Relaxed structures: AlB2PAs2

Films of AlB2PAs2 with (100) faces were cut to different thicknesses. Each has the bulk's composition, and bare surfaces. Indices refer to the conventional cell of the ordered crystal (Imm2). The in-plane lattice was held at the bulk's, and all atoms relaxed.

The (100) surface of AlB2PAs2 (Imm2), 3.5 Å film, relaxed in r2SCAN:
12
Lattice="10.56 0 0 0 5.0992 0 0 0 14.7508" pbc="T T F"
As 2.023 2.49 6.342
As 8.537 2.49 6.342
P 5.28 2.08 6.497
Al 0 1.506 7.124
B 3.604 1.454 7.166
B 6.956 1.454 7.166
B 1.676 4.003 7.585
B 8.884 4.003 7.585
Al 5.28 4.055 7.627
P 0 4.63 8.253
As 3.257 5.039 8.409
As 7.302 5.039 8.409

The (100) surface of AlB2PAs2 (Imm2), 3.5 Å film, relaxed in PBEsol:
12
Lattice="10.5194 0 0 0 5.0867 0 0 0 14.7508" pbc="T T F"
As 2.028 2.482 6.328
As 8.492 2.482 6.328
P 5.26 2.061 6.499
B 3.59 1.446 7.174
B 6.929 1.446 7.174
Al 0 1.529 7.159
B 1.67 3.989 7.577
B 8.85 3.989 7.577
Al 5.26 4.072 7.592
P 0 4.604 8.252
As 3.232 5.025 8.423
As 7.288 5.025 8.423

The (100) surface of AlB2PAs2 (Imm2), 5.3 Å film, relaxed in r2SCAN:
18
Lattice="10.56 0 0 0 5.0992 0 0 0 16.5013" pbc="T T F"
P 5.28 2.189 6.235
As 2.042 2.694 6.376
As 8.518 2.694 6.376
Al 0 1.424 6.721
B 3.637 1.502 6.916
B 6.923 1.502 6.916
Al 5.28 3.461 8.251
B 1.703 3.709 8.251
B 8.857 3.709 8.251
P 0 4.711 8.251
As 3.399 5.057 8.251
As 7.161 5.057 8.251
B 3.637 1.502 9.586
B 6.923 1.502 9.586
Al 0 1.424 9.781
As 2.042 2.694 10.125
As 8.518 2.694 10.125
P 5.28 2.189 10.267

The (100) surface of AlB2PAs2 (Imm2), 5.3 Å film, relaxed in PBEsol:
18
Lattice="10.5194 0 0 0 5.0867 0 0 0 16.5013" pbc="T T F"
P 5.26 2.106 6.234
As 2.063 2.71 6.419
As 8.456 2.71 6.419
Al 0 1.458 6.734
B 3.646 1.552 7.067
B 6.873 1.552 7.067
Al 5.26 3.334 8.251
B 1.66 3.693 8.251
B 8.86 3.693 8.251
P 0 4.728 8.251
As 3.392 4.987 8.251
As 7.127 4.987 8.251
B 3.646 1.552 9.435
B 6.873 1.552 9.435
Al 0 1.458 9.767
As 2.063 2.71 10.082
As 8.456 2.71 10.082
P 5.26 2.106 10.268

The (100) surface of AlB2PAs2 (Imm2), 7.0 Å film, relaxed in r2SCAN:
24
Lattice="10.56 0 0 0 5.0992 0 0 0 18.2517" pbc="T T F"
P 5.28 2.168 6.264
As 2.059 2.719 6.365
As 8.501 2.719 6.365
Al 0 1.501 6.782
B 3.611 1.494 6.932
B 6.949 1.494 6.932
Al 5.28 3.601 8.13
B 1.725 3.787 8.201
B 8.835 3.787 8.201
P 0 4.743 8.185
As 3.373 0.016 8.296
As 7.187 0.016 8.296
As 1.907 2.565 9.956
As 8.653 2.565 9.956
Al 0 1.051 10.122
B 3.555 1.237 10.051
B 7.005 1.237 10.051
P 5.28 2.194 10.067
B 1.669 4.044 11.32
B 8.891 4.044 11.32
Al 5.28 4.05 11.47
As 3.221 0.17 11.887
As 7.339 0.17 11.887
P 0 4.717 11.988

The (100) surface of AlB2PAs2 (Imm2), 7.0 Å film, relaxed in PBEsol:
24
Lattice="10.5194 0 0 0 5.0867 0 0 0 18.2517" pbc="T T F"
P 5.26 2.138 6.239
As 2.072 2.734 6.377
As 8.447 2.734 6.377
Al 0 1.535 6.846
B 3.602 1.491 6.945
B 6.917 1.491 6.945
Al 5.26 3.565 8.116
B 1.718 3.773 8.209
B 8.802 3.773 8.209
P 0 4.717 8.194
As 3.356 0.013 8.304
As 7.164 0.013 8.304
As 1.904 2.557 9.948
As 8.616 2.557 9.948
B 3.542 1.23 10.043
B 6.977 1.23 10.043
Al 0 1.022 10.136
P 5.26 2.174 10.058
B 1.657 4.034 11.307
B 8.862 4.034 11.307
Al 5.26 4.079 11.406
As 3.187 0.19 11.875
As 7.332 0.19 11.875
P 0 4.681 12.013

The (100) surface of AlB2PAs2 (Imm2), 8.8 Å film, relaxed in r2SCAN:
30
Lattice="10.56 0 0 0 5.0992 0 0 0 20.0021" pbc="T T F"
P 5.28 2.189 6.234
As 2.051 2.741 6.378
As 8.509 2.741 6.378
Al 0 1.498 6.761
B 3.613 1.523 6.916
B 6.947 1.523 6.916
Al 5.28 3.629 8.109
B 1.74 3.792 8.238
B 8.82 3.792 8.238
P 0 4.731 8.156
As 3.374 0.033 8.274
As 7.186 0.033 8.274
Al 0 1.112 10.001
B 3.563 1.261 10.001
B 6.997 1.261 10.001
P 5.28 2.234 10.001
As 1.926 2.622 10.001
As 8.634 2.622 10.001
As 3.374 0.033 11.729
As 7.186 0.033 11.729
B 1.74 3.792 11.764
B 8.82 3.792 11.764
P 0 4.731 11.846
Al 5.28 3.629 11.893
B 3.613 1.523 13.086
B 6.947 1.523 13.086
Al 0 1.498 13.241
As 2.051 2.741 13.624
As 8.509 2.741 13.624
P 5.28 2.189 13.769

The (100) surface of AlB2PAs2 (Imm2), 8.8 Å film, relaxed in PBEsol:
30
Lattice="10.5194 0 0 0 5.0867 0 0 0 20.0021" pbc="T T F"
P 5.26 2.166 6.216
As 2.062 2.757 6.395
As 8.457 2.757 6.395
Al 0 1.524 6.82
B 3.605 1.524 6.935
B 6.914 1.524 6.935
Al 5.26 3.597 8.105
P 0 4.701 8.162
As 3.357 0.033 8.282
As 7.162 0.033 8.282
B 1.736 3.779 8.251
B 8.784 3.779 8.251
Al 0 1.107 10.001
B 3.551 1.25 10.001
B 6.968 1.25 10.001
P 5.26 2.211 10.001
As 1.932 2.618 10.001
As 8.587 2.618 10.001
As 3.357 0.033 11.72
As 7.162 0.033 11.72
B 1.736 3.779 11.751
B 8.784 3.779 11.751
P 0 4.701 11.84
Al 5.26 3.597 11.897
B 3.605 1.524 13.068
B 6.914 1.524 13.068
Al 0 1.524 13.182
As 2.062 2.757 13.607
As 8.457 2.757 13.607
P 5.26 2.166 13.786
